Computed properties of Rh7Zn (Fm-3m)

This crystal was built from Rh7Al (Fm-3m) by replacing Al by Zn.

Method
The geometry is from PBEsol (VASP, 450 eV cutoff) under symmetry constraints. Values from the machine-learned potential PET-OMat-S and N12 (VASP) follow a separate relaxation.

Computing times, on virtual CPUs of a shared Intel Xeon server
Method | k-points | One run
PBEsol (VASP) | 9×9×9 | 91 s on 1 CPU
N12 (VASP) | 9×9×9 | 2.2 min on 1 CPU
r2SCAN (VASP) | 9×9×9 | 2.6 min on 8 CPUs
PET-OMat-S | n/a | under 1 s on 1 CPU
One run is the wall time to compute the 8-atom cell from scratch, at fixed geometry with those k-points, plus any analysis of its bands, orbitals and charges, which differs between methods.

N12 is a nonseparable gradient functional of the Minnesota family, fitted to molecules and solids. The density of states is a broadened average over interpolated bands, and can be 20% or more from the value at the Fermi level itself.

Structure
The crystal is cubic (Fm-3m). Its primitive cell in fractional coordinates:
a, b, c = 5.34, 5.34, 5.34 Å; α, β, γ = 60°, 60°, 60°
Zn 0.5 0.5 0.5
Rh 0 0 0
Rh 0.5 0 0
Rh 0.5 0 0.5
Rh 0 0.5 0.5
Rh 0 0.5 0
Rh 0.5 0.5 0
Rh 0 0 0.5

Properties
Property | PBEsol | PET-OMat-S | N12
Formation energy (eV/atom) | −0.071 | −0.076 | −0.091
Volume per atom (Å³) | 13.46 | 14.00 | 13.63
Bulk modulus (GPa) | 271 | 227 | 249
Density of states at E_F (states/eV per atom) | 1.18 | n/a | 1.23
Shear modulus (GPa) | 140 | 119 | 127
Debye temperature from elasticity (K) | 473 | 440 | 452
Highest phonon at Γ (cm⁻¹) | 264 | 248 | n/a

It has no band gap in PBEsol, and the states at the Fermi level are mainly Rh d. The tight-binding model GFN1-xTB disagrees on the shear modulus, giving 81 GPa.

Stability
At 0 K, PBEsol finds no imaginary vibration at the zone centre.